Crystal record: CsK2Gd3F12 (Cm)

The starting structure is that of KLaF4 (Cm), with La replaced by Gd, and the K on one of its sites replaced by Cs.

Method
VASP relaxed the atoms and the lattice in PBE+U, with PBE PAW potentials (F, K_sv, Cs_sv, Gd), a 520 eV cutoff, Gaussian smearing of 0.05 eV, U = 6 eV on Gd f and 4×4×4 k-points along the computed cell's own vectors. The spins are collinear and spin–orbit coupling is left out, so no moment has an orbital part. An atom's moment is the part within a sphere round it, so the atoms' moments needn't add up to the cell's. In a test, a search of spin orders like the one below ended with antiparallel spins for three in four known antiferromagnets, and with parallel ones for seven in eight ferromagnets.

Computing times, on virtual CPUs of a shared server
Method | k-points | Work | Runs | Total CPU time
PBE+U (VASP) | 4×4×4 | 1 cell of 18 atoms, relaxed | 5 | 15 h
A total includes any relaxation, mostly from another method's geometry, and further runs for band edges, spin states, other properties or references, whose cells and meshes can differ.

The atoms moved far, or the cell changed much in shape, as it relaxed. So its bonds may not be those of the starting structure. The PBE+U formation energy is against the pure elements, each relaxed by the same method. It includes the fitted corrections of Wang et al. (2021) that the Materials Project uses: −0.462 eV for each F. In a test on known compounds, such values lay typically 0.05 eV per atom from measured enthalpies, and over 0.18 in one case of ten. It doesn't show whether the crystal is stable against other compounds.

Structure
The crystal is monoclinic (Cm). Its 18-atom cell in extended XYZ format, in Å:
18
Lattice="6.9646 -3.5904 -0.5714 6.9646 3.5904 -0.5714 -4.0116 0 6.3413" pbc="T T T"
F 0.284 0 4.604
F 7.598 0 4.084
F 11.255 0 0.408
F 4.116 0 1.109
F -1.977 0 5.977
F 5.129 0 5.46
F 8.316 -1.438 1.701
F 8.316 1.438 1.701
F 5.622 1.559 3.171
F 5.622 -1.559 3.171
F 5.943 -1.487 -0.016
F 5.943 1.487 -0.016
K 10.294 0 2.789
K -0.045 0 1.774
Cs 2.947 0 3.754
Gd -0.355 -1.798 5.871
Gd -0.355 1.798 5.871
Gd 6.594 0 1.714

Spin moments in μB, in the same order of atoms:
PBE+U: −0.01 −0.01 −0.01 −0.01 −0.01 −0.01 −0.01 −0.01 −0.01 −0.01 −0.01 −0.01 0.00 0.00 0.00 6.84 6.84 6.84

Results
Net spin moment of the 18-atom cell: PBE+U gives 21.00 μB
Formation energy: PBE+U gives −3.914 eV/atom
Volume: PBE+U gives 16.70 Å³ per atom

In PBE+U the state given has parallel spins, and a gap at the computed k-points. Its spins started with sizes of 7 μB on Gd. The crystal was first relaxed from a start with parallel spins, and two other patterns of signs were then tried at that geometry. The first state is the one given. The nearest other had antiparallel spins that don't cancel, with a net moment of 7.00 μB for this cell, and lay within 1 meV per atom of Gd of it, above or below. So small a difference leaves the true order open. The relaxation kept the symmetry of the atoms and their starting spins. Any distortions of under 0.02 Å were then averaged out.